Relaxed structures: In3AlN4

One point defect at a time was put into In3AlN4: N vacancy (next to 4 In); Al vacancy; Li interstitial. The perfect cell has 32 atoms. Its lattice was held, and the atoms relaxed.

In3AlN4 (Pmm2), relaxed in r2SCAN+D3(BJ):
{"group": "Pmm2", "cell": {"a": 3.391, "b": 6.854, "c": 4.818}, "sites": [["Al", "1d", 0.5, 0.5, 0.5035], ["In", "1c", 0.5, 0, 0.503], ["In", "2g", 0, 0.2634, 0.001], ["N", "1a", 0, 0, 0.2342], ["N", "1b", 0, 0.5, 0.301], ["N", "2h", 0.5, 0.2736, 0.7282]]}

A neutral N vacancy (next to 4 In) in In3AlN4 (Pmm2), 32-atom cell, relaxed in r2SCAN:
{"group": "Fmm2", "cell": {"a": 13.598, "b": 13.753, "c": 9.666}, "sites": [["Al", "16e", 0.1249, 0.2493, 0.7479], ["In", "8c", 0, 0.1264, 0.9981], ["In", "8c", 0, 0.1325, 0.4986], ["In", "8d", 0.1175, 0, 0.7513], ["In", "8d", 0.1268, 0, 0.2496], ["In", "16e", 0.2499, 0.1315, 0.4997], ["N", "4a", 0, 0, 0.3822], ["N", "8b", 0.25, 0.25, 0.3491], ["N", "8c", 0, 0.247, 0.8503], ["N", "8d", 0.2451, 0, 0.8815], ["N", "16e", 0.1244, 0.1369, 0.1355], ["N", "16e", 0.1245, 0.136, 0.6364]]}

A neutral N vacancy (next to 4 In) in In3AlN4 (Pmm2), 32-atom cell, relaxed in PBEsol:
{"group": "Fmm2", "cell": {"a": 13.601, "b": 13.721, "c": 9.644}, "sites": [["Al", "16e", 0.1248, 0.2494, 0.7482], ["In", "8c", 0, 0.1267, 0.9968], ["In", "8c", 0, 0.1322, 0.4989], ["In", "8d", 0.1181, 0, 0.7529], ["In", "8d", 0.1266, 0, 0.2493], ["In", "16e", 0.2496, 0.1313, 0.5001], ["N", "4a", 0, 0, 0.3816], ["N", "8b", 0.25, 0.25, 0.3493], ["N", "8c", 0, 0.2476, 0.8502], ["N", "8d", 0.2459, 0, 0.8816], ["N", "16e", 0.1242, 0.1364, 0.1344], ["N", "16e", 0.1243, 0.1354, 0.6367]]}

A neutral N vacancy (next to 4 In) in In3AlN4 (Pmm2), 32-atom cell, relaxed in r2SCAN+D3(BJ):
{"group": "Fmm2", "cell": {"a": 13.563, "b": 13.709, "c": 9.636}, "sites": [["Al", "16e", 0.1249, 0.2491, 0.7481], ["In", "8c", 0, 0.1247, 0.9985], ["In", "8c", 0, 0.1331, 0.4983], ["In", "8d", 0.1165, 0, 0.7505], ["In", "8d", 0.1271, 0, 0.25], ["In", "16e", 0.2498, 0.1315, 0.9997], ["N", "4a", 0, 0, 0.3825], ["N", "8b", 0.25, 0.25, 0.349], ["N", "8c", 0, 0.2459, 0.8506], ["N", "8d", 0.2442, 0, 0.8811], ["N", "16e", 0.1244, 0.1368, 0.136], ["N", "16e", 0.1246, 0.1361, 0.6359]]}

A neutral Al vacancy in In3AlN4 (Pmm2), 32-atom cell, spin-polarized, relaxed in r2SCAN:
{"group": "Fmm2", "cell": {"a": 13.598, "b": 13.753, "c": 9.666}, "sites": [["Al", "4a", 0, 0, 0.1211], ["Al", "8d", 0.2389, 0, 0.1201], ["In", "8b", 0.25, 0.25, 0.1224], ["In", "8c", 0, 0.244, 0.1271], ["In", "16e", 0.124, 0.1218, 0.8722], ["In", "16e", 0.1278, 0.1162, 0.376], ["N", "8c", 0, 0.1111, 0.0067], ["N", "8c", 0, 0.1327, 0.4963], ["N", "8d", 0.1195, 0, 0.2252], ["N", "8d", 0.1569, 0, 0.7468], ["N", "16e", 0.1261, 0.2475, 0.257], ["N", "16e", 0.2477, 0.1137, 0.0112]]}

A neutral Al vacancy in In3AlN4 (Pmm2), 32-atom cell, spin-polarized, relaxed in PBEsol:
{"group": "Fmm2", "cell": {"a": 13.601, "b": 13.721, "c": 9.644}, "sites": [["Al", "4a", 0, 0, 0.1216], ["Al", "8d", 0.2397, 0, 0.1213], ["In", "8b", 0.25, 0.25, 0.1228], ["In", "8c", 0, 0.2444, 0.1264], ["In", "16e", 0.1241, 0.1211, 0.8718], ["In", "16e", 0.1276, 0.1165, 0.3763], ["N", "8c", 0, 0.1114, 0.0063], ["N", "8c", 0, 0.1328, 0.4958], ["N", "8d", 0.1196, 0, 0.226], ["N", "8d", 0.1555, 0, 0.7465], ["N", "16e", 0.1258, 0.2477, 0.2569], ["N", "16e", 0.248, 0.1142, 0.0112]]}

A neutral Al vacancy in In3AlN4 (Pmm2), 32-atom cell, spin-polarized, relaxed in r2SCAN+D3(BJ):
{"group": "Fmm2", "cell": {"a": 13.563, "b": 13.709, "c": 9.636}, "sites": [["Al", "4a", 0, 0, 0.1211], ["Al", "8d", 0.2387, 0, 0.1198], ["In", "8b", 0.25, 0.25, 0.1224], ["In", "8c", 0, 0.2443, 0.1268], ["In", "16e", 0.1239, 0.1219, 0.8718], ["In", "16e", 0.1275, 0.116, 0.3765], ["N", "8c", 0, 0.1112, 0.0066], ["N", "8c", 0, 0.131, 0.4983], ["N", "8d", 0.1195, 0, 0.2252], ["N", "8d", 0.1565, 0, 0.746], ["N", "16e", 0.126, 0.2472, 0.2571], ["N", "16e", 0.2476, 0.1137, 0.0109]]}

A neutral Li interstitial in In3AlN4 (Pmm2), 32-atom cell, relaxed in r2SCAN:
33
Lattice="6.7988 0 -4.833 -6.7988 0 -4.833 0 6.8767 -4.833" pbc="T T T"
N -0.063 3.432 -11.149
N 3.348 6.783 -10.9
N -0.079 6.87 -10.801
In -3.451 5.053 -9.822
In -0.053 1.813 -9.705
In -0.076 5.058 -9.686
In 3.348 5.053 -9.576
N -1.758 1.87 -8.406
N 1.645 1.912 -8.404
N -5.093 4.99 -8.355
N -1.809 4.99 -8.355
N 1.612 4.993 -8.356
N 5.084 4.993 -8.356
In -1.748 0.009 -7.298
In 1.563 0.076 -7.303
Al -5.2 3.386 -7.302
Al -1.702 3.386 -7.302
Al 1.639 3.433 -7.298
Al 5.057 3.433 -7.298
Li -3.451 5.134 -7.279
N -0.04 3.432 -6.316
N 3.348 3.394 -6.349
N -3.451 3.464 -6.325
N -3.451 0.02 -6.017
N -0.024 6.87 -5.968
In -3.451 1.813 -4.874
In -0.05 1.813 -4.872
In 3.348 1.753 -4.902
In -0.027 5.058 -4.853
N -1.748 1.912 -3.571
N 1.655 1.87 -3.573
In 1.645 0.009 -2.465
In -1.666 0.076 -2.47

A neutral Li interstitial in In3AlN4 (Pmm2), 32-atom cell, relaxed in PBEsol:
33
Lattice="6.8004 0 -4.822 -6.8004 0 -4.822 0 6.8607 -4.822" pbc="T T T"
N -0.064 3.424 -11.12
N 3.349 6.769 -10.875
N -0.08 6.853 -10.779
In -3.452 5.043 -9.8
In -0.053 1.807 -9.681
In -0.077 5.047 -9.663
In 3.349 5.042 -9.553
N -1.759 1.86 -8.391
N 1.646 1.903 -8.389
N -5.095 4.983 -8.339
N -1.808 4.983 -8.339
N 1.611 4.986 -8.341
N 5.086 4.986 -8.341
In -1.748 0.009 -7.281
In 1.563 0.076 -7.284
Al -5.201 3.377 -7.282
Al -1.703 3.377 -7.282
Al 1.64 3.425 -7.278
Al 5.058 3.425 -7.278
Li -3.452 5.128 -7.263
N -0.039 3.424 -6.298
N 3.349 3.385 -6.333
N -3.452 3.454 -6.31
N -3.452 0.021 -6.007
N -0.023 6.853 -5.957
In 3.349 1.749 -4.891
In -3.452 1.807 -4.862
In -0.05 1.807 -4.859
In -0.026 5.047 -4.841
N -1.749 1.903 -3.567
N 1.656 1.86 -3.569
In 1.645 0.009 -2.459
In -1.666 0.076 -2.462

A neutral Li interstitial in In3AlN4 (Pmm2), 32-atom cell, relaxed in r2SCAN+D3(BJ):
33
Lattice="6.7813 0 -4.8182 -6.7813 0 -4.8182 0 6.8543 -4.8182" pbc="T T T"
N -0.063 3.421 -11.116
N 3.339 6.76 -10.867
N -0.079 6.847 -10.767
In -3.442 5.036 -9.792
In -0.053 1.807 -9.675
In -0.077 5.04 -9.656
In 3.339 5.036 -9.546
N -1.755 1.864 -8.38
N 1.641 1.906 -8.379
N -5.079 4.974 -8.329
N -1.805 4.974 -8.329
N 1.607 4.977 -8.33
N 5.072 4.977 -8.33
In -1.743 0.01 -7.277
In 1.558 0.076 -7.282
Al -5.185 3.376 -7.278
Al -1.699 3.376 -7.278
Al 1.635 3.422 -7.274
Al 5.044 3.422 -7.274
Li -3.442 5.119 -7.256
N -0.04 3.421 -6.298
N 3.339 3.382 -6.331
N -3.442 3.452 -6.306
N -3.442 0.02 -5.998
N -0.024 6.847 -5.949
In 3.339 1.746 -4.889
In -3.442 1.807 -4.859
In -0.05 1.807 -4.856
In -0.026 5.04 -4.838
N -1.743 1.906 -3.561
N 1.652 1.864 -3.562
In 1.64 0.01 -2.459
In -1.66 0.076 -2.464
